Computed properties of LiBa2LaTi4O12 (I4/mmm)

This crystal was built from LiSr2LaTi4O12 (I4/mmm) by replacing Sr by Ba.

The geometry is from LDA (VASP, 520 eV cutoff) under symmetry constraints. Single-point runs followed with the hybrid r2SCAN0 (VASP). Values from the machine-learned potential SevenNet-l3i5 follow a separate relaxation.

Computing times, on virtual CPUs of a shared server
Method | k-points | One run
LDA (VASP) | 4×4×4 | 5 min on 1 CPU
r2SCAN0 (VASP) | 2×2×2 | 4.2 min on 8 CPUs
SevenNet-l3i5 | n/a | 1.6 s on 1 CPU
One run is the wall time to compute the 20-atom cell from scratch, at fixed geometry with those k-points, plus any analysis of its bands, orbitals and charges, which differs between methods.

A machine-learned potential finds that this structure, once disturbed, distorts and gains at least 40 meV per atom.

Property | Method and value
Band gap (eV) | LDA gives 1.84, r2SCAN0 gives 4.49
Formation energy (eV/atom) | LDA gives −3.481, SevenNet-l3i5 gives −3.033
Volume per atom (Å³) | LDA gives 11.70, SevenNet-l3i5 gives 12.48
Harmonic-mean electron mass (m_e) | LDA gives 0.563
Highest TO phonon at Γ (cm⁻¹) | LDA gives 844, SevenNet-l3i5 gives 793

In LDA the gap is nearly direct; the valence edge is mainly O p; the conduction edge is mainly Ti d.

At 0 K, LDA finds it unstable, with imaginary vibration at the zone centre (down to 201i cm⁻¹).

data_LiBa2LaTi4O12
_symmetry_space_group_name_H-M 'I4/mmm'
_symmetry_Int_Tables_number 139
_cell_length_a 5.494
_cell_length_b 5.494
_cell_length_c 15.508
_cell_angle_alpha 90
_cell_angle_beta 90
_cell_angle_gamma 90
loop_
_atom_site_label
_atom_site_fract_x
_atom_site_fract_y
_atom_site_fract_z
Li1 0 0 0
O1 0.2561 0.2561 0.1197
O2 0 0.5 0.25
O3 0 0.5 0
Ti1 0 0.5 0.1218
Ba1 0 0 0.2472
La1 0 0 0.5

Ti has 6 O at 1.89 to 1.99 Å.